Relaxed structures: TaB2

Superlattices of TaB2 and NbB2 were built with (10-10) interfaces. Each has n planes of Ta and then n of Nb, and n was varied. Each stands free: its atoms and lattice relaxed, so the two kinds of layer share one in-plane lattice. The two pure crystals are given unstrained, in the same structure.

TaNbB4 (Pmmm), 1 + 1 superlattice, relaxed in PBEsol (our DFT code):
{"group": "Pmmm", "cell": {"a": 3.094, "b": 3.286, "c": 5.347}, "sites": [["B", "2r", 0, 0.5, 0.334], ["B", "2t", 0.5, 0.5, 0.1672], ["Nb", "1a", 0, 0, 0], ["Ta", "1d", 0.5, 0, 0.5]]}

TaNbB4 (Pmmm), 1 + 1 superlattice, relaxed in AM05 (VASP):
{"group": "Pmmm", "cell": {"a": 3.095, "b": 3.273, "c": 5.348}, "sites": [["B", "2r", 0, 0.5, 0.3338], ["B", "2t", 0.5, 0.5, 0.167], ["Nb", "1a", 0, 0, 0], ["Ta", "1d", 0.5, 0, 0.5]]}

TaNbB4 (Pmmm), 1 + 1 superlattice, relaxed in r2SCAN+rVV10 (VASP):
{"group": "Pmmm", "cell": {"a": 3.099, "b": 3.31, "c": 5.355}, "sites": [["B", "2r", 0, 0.5, 0.3339], ["B", "2t", 0.5, 0.5, 0.1671], ["Nb", "1a", 0, 0, 0], ["Ta", "1d", 0.5, 0, 0.5]]}

TaNbB4 (Pmma), 2 + 2 superlattice, relaxed in PBEsol (our DFT code):
{"group": "Pmma", "cell": {"a": 3.089, "b": 3.287, "c": 10.707}, "sites": [["B", "2f", 0.25, 0.5, 0.2922], ["B", "2f", 0.25, 0.5, 0.4583], ["B", "2f", 0.25, 0.5, 0.7913], ["B", "2f", 0.25, 0.5, 0.9582], ["Nb", "2e", 0.25, 0, 0.1252], ["Ta", "2e", 0.25, 0, 0.6249]]}

TaNbB4 (Pmma), 2 + 2 superlattice, relaxed in r2SCAN+rVV10 (VASP):
{"group": "Pmma", "cell": {"a": 3.093, "b": 3.311, "c": 10.723}, "sites": [["B", "2f", 0.25, 0.5, 0.2922], ["B", "2f", 0.25, 0.5, 0.4583], ["B", "2f", 0.25, 0.5, 0.7913], ["B", "2f", 0.25, 0.5, 0.9582], ["Nb", "2e", 0.25, 0, 0.1252], ["Ta", "2e", 0.25, 0, 0.6249]]}

NbB2 (P6/mmm), relaxed in r2SCAN+rVV10 (VASP):
{"group": "P6/mmm", "cell": {"a": 3.101, "c": 3.313}, "sites": [["B", "2d", "1/3", "2/3", 0.5], ["Nb", "1a", 0, 0, 0]]}
